Relaxed structures: SrBaDySbO6

In SrBaDySbO6, every Ba atom was replaced by Mg, Cd or Pb. Each began in the structure of SrBaDySbO6, and the atoms and the lattice relaxed within its symmetry.

SrPbDySbO6 (F-43m), held on the lattice of SrBaDySbO6, spin-polarized, relaxed in PBE (VASP):
{"group": "F-43m", "cell": {"a": 8.465}, "sites": [["Dy", "4a", 0, 0, 0], ["O", "24f", 0, 0, 0.263], ["Pb", "4d", 0.25, 0.25, 0.75], ["Sb", "4b", 0, 0, 0.5], ["Sr", "4c", 0.25, 0.25, 0.25]]}
